Relaxed structures: Mg5TiAl2

In Mg5TiAl2, every Al atom was replaced by Ga or Sn. Each began in the structure of Mg5TiAl2, and the atoms and the lattice relaxed within its symmetry.

Mg5TiAl2 (C222), spin-polarized, relaxed in optB86b-vdW (VASP):
{"group": "C222", "cell": {"a": 6.066, "b": 8.496, "c": 6.108}, "sites": [["Al", "4k", 0.25, 0.25, 0.2714], ["Mg", "2a", 0, 0, 0], ["Mg", "2b", 0, 0.5, 0], ["Mg", "2c", 0, 0.5, 0.5], ["Mg", "4k", 0.25, 0.25, 0.7472], ["Ti", "2d", 0, 0, 0.5]]}

Mg5TiAl2 (C222), spin-polarized, relaxed in SOGGA (VASP):
{"group": "C222", "cell": {"a": 6.055, "b": 8.423, "c": 6.094}, "sites": [["Al", "4k", 0.25, 0.25, 0.2718], ["Mg", "2a", 0, 0, 0], ["Mg", "2b", 0, 0.5, 0], ["Mg", "2c", 0, 0.5, 0.5], ["Mg", "4k", 0.25, 0.25, 0.7473], ["Ti", "2d", 0, 0, 0.5]]}

Mg5TiAl2 (C222), spin-polarized, relaxed in HSE06 (our DFT code):
{"group": "C222", "cell": {"a": 6.121, "b": 8.526, "c": 6.119}, "sites": [["Al", "4k", 0.25, 0.25, 0.2671], ["Mg", "2a", 0, 0, 0], ["Mg", "2b", 0, 0.5, 0], ["Mg", "2c", 0, 0.5, 0.5], ["Mg", "4k", 0.25, 0.25, 0.7474], ["Ti", "2d", 0, 0, 0.5]]}

Mg5TiAl2 (C222), spin-polarized, relaxed in LDA (SIESTA):
{"group": "C222", "cell": {"a": 6.028, "b": 8.283, "c": 6.07}, "sites": [["Al", "4k", 0.25, 0.25, 0.2711], ["Mg", "2a", 0, 0, 0], ["Mg", "2b", 0, 0.5, 0], ["Mg", "2c", 0, 0.5, 0.5], ["Mg", "4k", 0.25, 0.25, 0.7475], ["Ti", "2d", 0, 0, 0.5]]}

Mg5TiGa2 (C222), spin-polarized, relaxed in PBEsol (our DFT code):
{"group": "C222", "cell": {"a": 5.994, "b": 8.43, "c": 6.028}, "sites": [["Ga", "4k", 0.25, 0.25, 0.2749], ["Mg", "2a", 0, 0, 0], ["Mg", "2b", 0, 0.5, 0], ["Mg", "2c", 0, 0.5, 0.5], ["Mg", "4k", 0.25, 0.25, 0.7478], ["Ti", "2d", 0, 0, 0.5]]}

Mg5TiGa2 (C222), spin-polarized, relaxed in SOGGA (VASP):
{"group": "C222", "cell": {"a": 5.989, "b": 8.398, "c": 6.019}, "sites": [["Ga", "4k", 0.25, 0.25, 0.2741], ["Mg", "2a", 0, 0, 0], ["Mg", "2b", 0, 0.5, 0], ["Mg", "2c", 0, 0.5, 0.5], ["Mg", "4k", 0.25, 0.25, 0.7481], ["Ti", "2d", 0, 0, 0.5]]}

Mg5TiGa2 (C222), spin-polarized, relaxed in HSE06 (our DFT code):
{"group": "C222", "cell": {"a": 6.065, "b": 8.558, "c": 6.043}, "sites": [["Ga", "4k", 0.25, 0.25, 0.2662], ["Mg", "2a", 0, 0, 0], ["Mg", "2b", 0, 0.5, 0], ["Mg", "2c", 0, 0.5, 0.5], ["Mg", "4k", 0.25, 0.25, 0.748], ["Ti", "2d", 0, 0, 0.5]]}

Mg5TiSn2 (C222), spin-polarized, relaxed in PBEsol (our DFT code):
{"group": "C222", "cell": {"a": 6.168, "b": 8.862, "c": 6.113}, "sites": [["Mg", "2a", 0, 0, 0], ["Mg", "2b", 0, 0.5, 0], ["Mg", "2c", 0, 0.5, 0.5], ["Mg", "4k", 0.25, 0.25, 0.7524], ["Sn", "4k", 0.25, 0.25, 0.2685], ["Ti", "2d", 0, 0, 0.5]]}

Mg5TiSn2 (C222), spin-polarized, relaxed in optB86b-vdW (VASP):
{"group": "C222", "cell": {"a": 6.193, "b": 8.923, "c": 6.131}, "sites": [["Mg", "2a", 0, 0, 0], ["Mg", "2b", 0, 0.5, 0], ["Mg", "2c", 0, 0.5, 0.5], ["Mg", "4k", 0.25, 0.25, 0.7528], ["Sn", "4k", 0.25, 0.25, 0.2683], ["Ti", "2d", 0, 0, 0.5]]}

Mg5TiSn2 (C222), spin-polarized, relaxed in SOGGA (VASP):
{"group": "C222", "cell": {"a": 6.15, "b": 8.844, "c": 6.102}, "sites": [["Mg", "2a", 0, 0, 0], ["Mg", "2b", 0, 0.5, 0], ["Mg", "2c", 0, 0.5, 0.5], ["Mg", "4k", 0.25, 0.25, 0.7527], ["Sn", "4k", 0.25, 0.25, 0.2685], ["Ti", "2d", 0, 0, 0.5]]}

Mg5TiSn2 (C222), spin-polarized, relaxed in HSE06 (our DFT code):
{"group": "C222", "cell": {"a": 6.236, "b": 8.85, "c": 6.177}, "sites": [["Mg", "2a", 0, 0, 0], ["Mg", "2b", 0, 0.5, 0], ["Mg", "2c", 0, 0.5, 0.5], ["Mg", "4k", 0.25, 0.25, 0.7489], ["Sn", "4k", 0.25, 0.25, 0.258], ["Ti", "2d", 0, 0, 0.5]]}

Mg5TiSn2 (C222), spin-polarized, relaxed in LDA (SIESTA):
{"group": "C222", "cell": {"a": 6.1, "b": 8.779, "c": 6.049}, "sites": [["Mg", "2a", 0, 0, 0], ["Mg", "2b", 0, 0.5, 0], ["Mg", "2c", 0, 0.5, 0.5], ["Mg", "4k", 0.25, 0.25, 0.7535], ["Sn", "4k", 0.25, 0.25, 0.27], ["Ti", "2d", 0, 0, 0.5]]}

Mg5TiSn2 (C222), held on the lattice of Mg5TiAl2, spin-polarized, relaxed in r2SCAN (our DFT code):
{"group": "C222", "cell": {"a": 6.095, "b": 8.502, "c": 6.109}, "sites": [["Mg", "2a", 0, 0, 0], ["Mg", "2b", 0, 0.5, 0], ["Mg", "2c", 0, 0.5, 0.5], ["Mg", "4k", 0.25, 0.25, 0.7481], ["Sn", "4k", 0.25, 0.25, 0.2569], ["Ti", "2d", 0, 0, 0.5]]}

Mg5TiSn2 (C222), held on the lattice of Mg5TiAl2, spin-polarized, relaxed in PBEsol (our DFT code):
{"group": "C222", "cell": {"a": 6.057, "b": 8.444, "c": 6.101}, "sites": [["Mg", "2a", 0, 0, 0], ["Mg", "2b", 0, 0.5, 0], ["Mg", "2c", 0, 0.5, 0.5], ["Mg", "4k", 0.25, 0.25, 0.7492], ["Sn", "4k", 0.25, 0.25, 0.262], ["Ti", "2d", 0, 0, 0.5]]}

Mg5TiSn2 (C222), held on the lattice of Mg5TiAl2, spin-polarized, relaxed in SOGGA (VASP):
{"group": "C222", "cell": {"a": 6.054, "b": 8.426, "c": 6.093}, "sites": [["Mg", "2a", 0, 0, 0], ["Mg", "2b", 0, 0.5, 0], ["Mg", "2c", 0, 0.5, 0.5], ["Mg", "4k", 0.25, 0.25, 0.7494], ["Sn", "4k", 0.25, 0.25, 0.262], ["Ti", "2d", 0, 0, 0.5]]}

Mg5TiSn2 (C222), held on the lattice of Mg5TiAl2, spin-polarized, relaxed in HSE06 (our DFT code):
{"group": "C222", "cell": {"a": 6.121, "b": 8.526, "c": 6.119}, "sites": [["Mg", "2a", 0, 0, 0], ["Mg", "2b", 0, 0.5, 0], ["Mg", "2c", 0, 0.5, 0.5], ["Mg", "4k", 0.25, 0.25, 0.7483], ["Sn", "4k", 0.25, 0.25, 0.2554], ["Ti", "2d", 0, 0, 0.5]]}
